Relaxed structures: MgHg4SeTe4

Films of MgHg4SeTe4 with (100) faces were cut to different thicknesses. Each has the bulk's composition, and bare surfaces. Indices refer to the conventional cell of the ordered crystal (Imm2). On the tetragonal axes of the simpler crystal in which Mg and Hg aren't told apart, (100) is of the type {100}. The in-plane lattice was held at the bulk's, and all atoms relaxed.

MgHg4SeTe4 (Imm2), relaxed in AM05 (SIESTA):
{"group": "Imm2", "cell": {"a": 4.615, "b": 4.619, "c": 32.117}, "sites": [["Hg", "2a", 0, 0, 0.0949], ["Hg", "2a", 0, 0, 0.3036], ["Hg", "2a", 0, 0, 0.6993], ["Hg", "2a", 0, 0, 0.9075], ["Mg", "2a", 0, 0, 0.4933], ["Se", "2b", 0, 0.5, 0.4533], ["Te", "2b", 0, 0.5, 0.0434], ["Te", "2b", 0, 0.5, 0.2516], ["Te", "2b", 0, 0.5, 0.6474], ["Te", "2b", 0, 0.5, 0.8558]]}

The (100) surface of MgHg4SeTe4 (Imm2), 4.6 Å film, relaxed in r2SCAN (our DFT code):
20
Lattice="31.9757 0 0 0 4.5868 0 0 0 15.2784" pbc="T T F"
Te 11.674 0 6.242
Se 30.73 0 6.199
Te 4.934 0 6.275
Te 17.502 0 6.317
Te 24.301 0 6.258
Mg 31.526 2.293 7.05
Hg 6.143 2.293 7.311
Hg 12.816 2.293 7.347
Hg 18.731 2.293 7.316
Hg 25.504 2.293 7.3
Hg 28.804 0 7.932
Hg 2.744 0 7.962
Hg 9.516 0 7.979
Hg 22.131 0 7.967
Mg 15.538 0 8.228
Te 1.514 2.293 8.962
Te 8.314 2.293 9.02
Te 20.922 2.293 9.003
Te 27.662 2.293 9.036
Se 14.742 2.293 9.079

The (100) surface of MgHg4SeTe4 (Imm2), 4.6 Å film, relaxed in PBEsol (our DFT code):
20
Lattice="31.6525 0 0 0 4.5573 0 0 0 15.2784" pbc="T T F"
Se 30.486 0 6.146
Te 17.289 0 6.22
Te 4.788 0 6.305
Te 11.642 0 6.285
Te 24.046 0 6.354
Mg 31.215 2.279 7.09
Hg 18.481 2.279 7.244
Hg 6.023 2.279 7.281
Hg 25.264 2.279 7.347
Hg 12.766 2.279 7.393
Hg 9.438 0 7.931
Hg 28.592 0 7.885
Hg 2.655 0 8.034
Hg 21.85 0 7.997
Mg 15.389 0 8.188
Te 8.22 2.279 8.924
Te 20.615 2.279 8.973
Te 27.469 2.279 8.993
Te 1.463 2.279 9.058
Se 14.659 2.279 9.133

The (100) surface of MgHg4SeTe4 (Imm2), 4.6 Å film, relaxed in AM05 (SIESTA):
20
Lattice="32.1127 0 0 0 4.6195 0 0 0 15.2784" pbc="T T F"
Te 4.945 0 6.228
Te 11.709 0 6.237
Te 24.378 0 6.248
Se 30.869 0 6.188
Te 17.631 0 6.251
Mg 31.692 2.31 7.116
Hg 6.149 2.31 7.287
Hg 18.826 2.31 7.31
Hg 25.587 2.31 7.297
Hg 12.862 2.31 7.355
Hg 28.919 0 7.923
Hg 2.769 0 7.969
Hg 9.531 0 7.981
Hg 22.205 0 7.991
Mg 15.636 0 8.163
Te 1.575 2.31 9.028
Te 8.321 2.31 9.031
Te 27.766 2.31 9.042
Se 14.813 2.31 9.091
Te 21.001 2.31 9.051

The (100) surface of MgHg4SeTe4 (Imm2), 6.8 Å film, relaxed in r2SCAN (our DFT code):
30
Lattice="31.9757 0 0 0 4.5868 0 0 0 17.5569" pbc="T T F"
Te 4.685 0 6.28
Te 11.358 0 6.283
Te 17.382 0 6.321
Te 24.056 0 6.271
Se 30.547 0 6.386
Mg 31.556 2.293 6.875
Hg 6.066 2.293 6.998
Hg 12.706 2.293 7.029
Hg 18.757 2.293 7.044
Hg 25.441 2.293 6.982
Hg 3.342 0 8.778
Hg 10.001 0 8.778
Mg 16.018 0 8.778
Hg 22.735 0 8.778
Hg 29.348 0 8.778
Te 1.583 2.293 8.778
Te 8.227 2.293 8.778
Se 14.699 2.293 8.778
Te 20.959 2.293 8.778
Te 27.587 2.293 8.778
Hg 12.706 2.293 10.528
Hg 18.757 2.293 10.513
Hg 6.066 2.293 10.559
Hg 25.441 2.293 10.575
Mg 31.556 2.293 10.682
Te 17.382 0 11.236
Se 30.547 0 11.171
Te 4.685 0 11.277
Te 11.358 0 11.274
Te 24.056 0 11.286

The (100) surface of MgHg4SeTe4 (Imm2), 6.8 Å film, relaxed in PBEsol (our DFT code):
30
Lattice="31.6525 0 0 0 4.5573 0 0 0 17.5569" pbc="T T F"
Te 4.649 0 6.301
Te 11.24 0 6.304
Te 17.217 0 6.315
Te 23.804 0 6.296
Se 30.197 0 6.389
Mg 31.221 2.279 6.913
Hg 6.019 2.279 7.014
Hg 12.576 2.279 7.05
Hg 25.179 2.279 7.003
Hg 18.565 2.279 7.059
Hg 3.324 0 8.778
Hg 9.897 0 8.778
Mg 15.886 0 8.778
Hg 22.486 0 8.778
Hg 29.047 0 8.778
Te 1.601 2.279 8.778
Te 8.162 2.279 8.778
Se 14.557 2.279 8.778
Te 20.749 2.279 8.778
Te 27.313 2.279 8.778
Hg 6.019 2.279 10.542
Hg 12.576 2.279 10.507
Hg 18.565 2.279 10.497
Hg 25.179 2.279 10.554
Mg 31.221 2.279 10.644
Te 17.217 0 11.242
Se 30.197 0 11.168
Te 4.649 0 11.256
Te 11.24 0 11.253
Te 23.804 0 11.261

The (100) surface of MgHg4SeTe4 (Imm2), 6.8 Å film, relaxed in AM05 (SIESTA):
30
Lattice="32.1127 0 0 0 4.6195 0 0 0 17.5569" pbc="T T F"
Te 4.721 0 6.263
Te 11.395 0 6.266
Te 17.458 0 6.285
Te 24.139 0 6.259
Se 30.621 0 6.357
Mg 31.69 2.31 6.898
Hg 6.106 2.31 7.006
Hg 12.754 2.31 7.038
Hg 18.837 2.31 7.039
Hg 25.531 2.31 6.989
Hg 3.387 0 8.778
Hg 10.06 0 8.778
Mg 16.14 0 8.778
Hg 22.822 0 8.778
Hg 29.466 0 8.778
Te 1.638 2.31 8.778
Te 8.291 2.31 8.778
Se 14.768 2.31 8.778
Te 21.052 2.31 8.778
Te 27.704 2.31 8.778
Hg 12.754 2.31 10.519
Hg 18.837 2.31 10.518
Hg 6.106 2.31 10.551
Hg 25.531 2.31 10.568
Mg 31.69 2.31 10.659
Se 30.621 0 11.199
Te 4.721 0 11.294
Te 11.395 0 11.291
Te 17.458 0 11.272
Te 24.139 0 11.298

The (100) surface of MgHg4SeTe4 (Imm2), 9.1 Å film, relaxed in r2SCAN (our DFT code):
40
Lattice="31.9757 0 0 0 4.5868 0 0 0 19.8353" pbc="T T F"
Te 5.038 0 6.025
Se 30.539 0 6.071
Te 23.962 0 6.18
Te 11.781 0 6.349
Te 17.326 0 6.544
Mg 31.412 2.293 6.784
Hg 6.255 2.293 7.08
Hg 25.262 2.293 7.125
Hg 18.611 2.293 7.432
Hg 12.907 2.293 7.482
Hg 3.161 0 8.052
Hg 28.855 0 8.083
Hg 9.732 0 8.201
Hg 22.211 0 8.309
Te 1.58 2.293 8.545
Te 27.422 2.293 8.841
Mg 15.908 0 8.931
Te 8.269 2.293 8.963
Te 20.805 2.293 9.153
Se 14.71 2.293 9.356
Se 30.698 0 10.479
Te 4.817 0 10.682
Te 24.257 0 10.872
Mg 31.895 2.293 10.904
Te 11.434 0 10.995
Te 17.568 0 11.291
Hg 6.223 2.293 11.527
Hg 25.72 2.293 11.635
Hg 12.867 2.293 11.753
Hg 19.149 2.293 11.783
Hg 2.623 0 12.403
Hg 28.895 0 12.353
Hg 9.274 0 12.711
Hg 22.243 0 12.755
Mg 15.424 0 13.051
Te 1.338 2.293 13.292
Te 27.769 2.293 13.486
Te 7.975 2.293 13.655
Se 14.551 2.293 13.764
Te 21.026 2.293 13.81

The (100) surface of MgHg4SeTe4 (Imm2), 9.1 Å film, relaxed in PBEsol (our DFT code):
40
Lattice="31.6525 0 0 0 4.5573 0 0 0 19.8353" pbc="T T F"
Te 4.956 0 6.055
Se 30.177 0 6.108
Te 23.66 0 6.225
Te 11.61 0 6.431
Te 17.151 0 6.527
Mg 31.077 2.279 6.852
Hg 6.173 2.279 7.057
Hg 24.971 2.279 7.095
Hg 18.42 2.279 7.418
Hg 12.759 2.279 7.502
Hg 3.198 0 8.184
Hg 28.616 0 8.196
Hg 9.709 0 8.431
Hg 22.099 0 8.5
Te 1.592 2.279 8.567
Te 27.11 2.279 8.818
Mg 15.784 0 8.935
Te 8.147 2.279 8.967
Te 20.583 2.279 9.139
Se 14.56 2.279 9.366
Se 30.386 0 10.47
Te 4.757 0 10.696
Te 23.973 0 10.868
Mg 31.61 2.279 10.901
Te 11.284 0 11.017
Te 17.419 0 11.268
Hg 6.273 2.279 11.335
Hg 25.535 2.279 11.404
Hg 12.789 2.279 11.639
Hg 19.024 2.279 11.652
Hg 28.585 0 12.333
Hg 2.594 0 12.417
Hg 9.144 0 12.74
Hg 21.999 0 12.779
Mg 15.251 0 12.984
Te 1.324 2.279 13.308
Te 27.436 2.279 13.404
Te 7.834 2.279 13.611
Se 14.351 2.279 13.727
Te 20.782 2.279 13.781

The (100) surface of MgHg4SeTe4 (Imm2), 9.1 Å film, relaxed in AM05 (SIESTA):
40
Lattice="32.1127 0 0 0 4.6195 0 0 0 19.8353" pbc="T T F"
Te 4.969 0 6.036
Se 30.614 0 6.076
Te 23.981 0 6.155
Te 11.698 0 6.383
Te 17.37 0 6.455
Mg 31.575 2.31 6.818
Hg 6.203 2.31 7.035
Hg 25.308 2.31 7.018
Hg 18.676 2.31 7.341
Hg 12.881 2.31 7.446
Hg 3.279 0 8.28
Hg 29.126 0 8.266
Hg 9.916 0 8.552
Hg 22.522 0 8.557
Te 1.621 2.31 8.591
Te 27.511 2.31 8.747
Mg 16.023 0 8.9
Te 8.26 2.31 8.932
Te 20.898 2.31 9.054
Se 14.752 2.31 9.304
Se 30.809 0 10.531
Te 4.842 0 10.782
Te 24.317 0 10.903
Mg 32.079 2.31 10.936
Te 11.455 0 11.088
Te 17.677 0 11.245
Hg 6.465 2.31 11.279
Hg 25.973 2.31 11.284
Hg 13.069 2.31 11.569
Hg 19.335 2.31 11.556
Hg 28.938 0 12.389
Hg 2.619 0 12.494
Hg 9.252 0 12.817
Hg 22.26 0 12.8
Mg 15.519 0 13.017
Te 1.314 2.31 13.381
Te 27.754 2.31 13.453
Te 7.924 2.31 13.68
Se 14.557 2.31 13.759
Te 21.025 2.31 13.8
